Relaxed structures: GeI2

In a sheet of GeI2, every I atom was replaced by Cl or Br. Each began in the structure of GeI2, and the atoms and the in-plane lattice relaxed within its symmetry.

A sheet of GeI2, relaxed in revPBE (GPAW):
3
Lattice="4.3671 0 0 -2.1835 3.782 0 0 0 16.5243" pbc="T T F"
I 2.184 1.261 6.521
Ge 0 0 8.262
I 0 2.521 10.004

A sheet of GeI2, relaxed in r2SCAN (VASP):
3
Lattice="4.264 0 0 -2.132 3.6927 0 0 0 16.5243" pbc="T T F"
I 2.132 1.231 6.521
Ge 0 0 8.262
I 0 2.462 10.004

A sheet of GeI2, relaxed in PBE (SIESTA):
3
Lattice="4.3288 0 0 -2.1644 3.7489 0 0 0 16.5243" pbc="T T F"
I 2.164 1.25 6.494
Ge 0 0 8.262
I 0 2.499 10.03

A sheet of GeCl2, unstable to distortion according to a learned potential, relaxed in PBEsol (ABINIT):
3
Lattice="3.8584 0 0 -1.9292 3.3414 0 0 0 16.0753" pbc="T T F"
Cl 1.929 1.114 6.57
Ge 0 0 8.038
Cl 0 2.228 9.505

A sheet of GeCl2, unstable to distortion according to a learned potential, relaxed in revPBE (GPAW):
3
Lattice="3.9693 0 0 -1.9847 3.4375 0 0 0 16.0753" pbc="T T F"
Cl 1.985 1.146 6.561
Ge 0 0 8.038
Cl 0 2.292 9.514

A sheet of GeCl2, unstable to distortion according to a learned potential, relaxed in r2SCAN (VASP):
3
Lattice="3.8823 0 0 -1.9412 3.3622 0 0 0 16.0753" pbc="T T F"
Cl 1.941 1.121 6.56
Ge 0 0 8.038
Cl 0 2.241 9.515

A sheet of GeCl2, unstable to distortion according to a learned potential, relaxed in PBE (SIESTA):
3
Lattice="3.9579 0 0 -1.9789 3.4276 0 0 0 16.0753" pbc="T T F"
Cl 1.979 1.143 6.546
Ge 0 0 8.038
Cl 0 2.285 9.529

A sheet of GeBr2, relaxed in revPBE (GPAW):
3
Lattice="4.1259 0 0 -2.063 3.5732 0 0 0 16.2508" pbc="T T F"
Br 2.063 1.191 6.523
Ge 0 0 8.125
Br 0 2.382 9.728

A sheet of GeBr2, relaxed in r2SCAN (VASP):
3
Lattice="4.0198 0 0 -2.0099 3.4812 0 0 0 16.2508" pbc="T T F"
Br 2.01 1.16 6.518
Ge 0 0 8.125
Br 0 2.321 9.732

A sheet of GeBr2, relaxed in PBE (SIESTA):
3
Lattice="4.0847 0 0 -2.0424 3.5375 0 0 0 16.2508" pbc="T T F"
Br 2.042 1.179 6.497
Ge 0 0 8.125
Br 0 2.358 9.753
